Crystal record: Zr3Mn8Al (Cm)

The starting structure is Materials Project mp-1215704.

VASP relaxed the atoms and the lattice in PBE, with PBE PAW potentials (Al, Mn_pv, Zr_sv), a 520 eV cutoff, Gaussian smearing of 0.1 eV and 6×3×3 k-points along the computed cell's own vectors. The spins are collinear and spin–orbit coupling is left out, so no moment has an orbital part. An atom's moment is the part within a sphere round it, so the atoms' moments needn't add up to the cell's. In a test, such moments on V to Ni lay typically 0.2 to 0.4 μB from measured ordered moments. In a test, a search of spin orders like the one below ended with antiparallel spins for three in four known antiferromagnets, and with parallel ones for seven in eight ferromagnets.

Computing times, on virtual CPUs of a shared Intel Xeon server
Method | k-points | Work | Runs | Total CPU time
PBE (VASP) | 6×3×3 | 1 cell of 24 atoms, relaxed | 10 | 18 h
A total includes any relaxation, mostly from another method's geometry, and further runs for band edges, spin states, other properties or references, whose cells and meshes can differ.

The relaxed crystal lies within 0.1 Å of the higher symmetry P3m1. In a test of crystals so near a higher symmetry, about one in twenty had stopped over 1 meV per atom short of its minimum. The PBE formation energy is against the pure elements, each relaxed by the same method, and has no fitted corrections. In a test on known compounds, such values lay typically 0.05 eV per atom from measured enthalpies, and over 0.18 in one case of ten. It doesn't show whether the crystal is stable against other compounds.

Property | Method and value
Net spin moment of the 24-atom cell | PBE gives 0.00 μB
Formation energy | PBE gives −0.205 eV/atom
Volume | PBE gives 13.89 Å³ per atom

In PBE the state given has antiparallel spins that cancel, and no gap or one of under 0.1 eV. Its spins started with sizes of 4 μB on some of the Mn. The cell was doubled to hold this order. The crystal was first relaxed from a start with parallel spins, and two other patterns of signs were then tried at that geometry. The lower lay 9 meV per atom of Mn below the first state, so it was relaxed in its turn and is the one given. The first had parallel spins, with a net moment of 3.92 μB for this cell. So small a difference leaves the true order open. The relaxation kept the symmetry of the atoms and their starting spins. Any distortions of under 0.02 Å were then averaged out. The crystal started in the space group P3m1 and ended in Cm. That change may belong to this one state at 0 K, and need not be seen in a sample.

The crystal is monoclinic (Cm). Its 24-atom cell in JSON:
{"lattice_angstrom": [[-4.8938, 0.0, 0.0], [0.0, -0.0038, -8.1206], [0.0, -8.3885, -0.004]], "species": ["Al", "Al", "Mn", "Mn", "Mn", "Mn", "Mn", "Mn", "Mn", "Mn", "Mn", "Mn", "Mn", "Mn", "Mn", "Mn", "Mn", "Mn", "Zr", "Zr", "Zr", "Zr", "Zr", "Zr"], "fractional": [[0.0, 0.4378, 0.9997], [0.5, 0.4378, 0.4997], [0.0, 0.4976, 0.6674], [0.0, 0.9956, 0.6667], [0.5, 0.2542, 0.9946], [0.7454, 0.254, 0.7519], [0.2546, 0.254, 0.7519], [0.0, 0.7457, 0.8408], [0.2587, 0.7454, 0.5803], [0.7413, 0.7454, 0.5803], [0.5, 0.4976, 0.1674], [0.5, 0.9956, 0.1667], [0.0, 0.2542, 0.4946], [0.2454, 0.254, 0.2519], [0.7546, 0.254, 0.2519], [0.5, 0.7457, 0.3408], [0.7587, 0.7454, 0.0803], [0.2413, 0.7454, 0.0803], [0.5, 0.5592, 0.8334], [0.5, 0.9351, 0.8331], [0.0, 0.0759, 0.9999], [0.0, 0.5592, 0.3334], [0.0, 0.9351, 0.3331], [0.5, 0.0759, 0.4999]]}

Spin moments in μB, in the same order of atoms:
PBE: 0.00 0.00 −1.54 1.66 −0.90 0.89 0.89 −0.65 −0.44 −0.44 1.54 −1.66 0.90 −0.89 −0.89 0.65 0.44 0.44 0.03 −0.03 0.04 −0.03 0.03 −0.04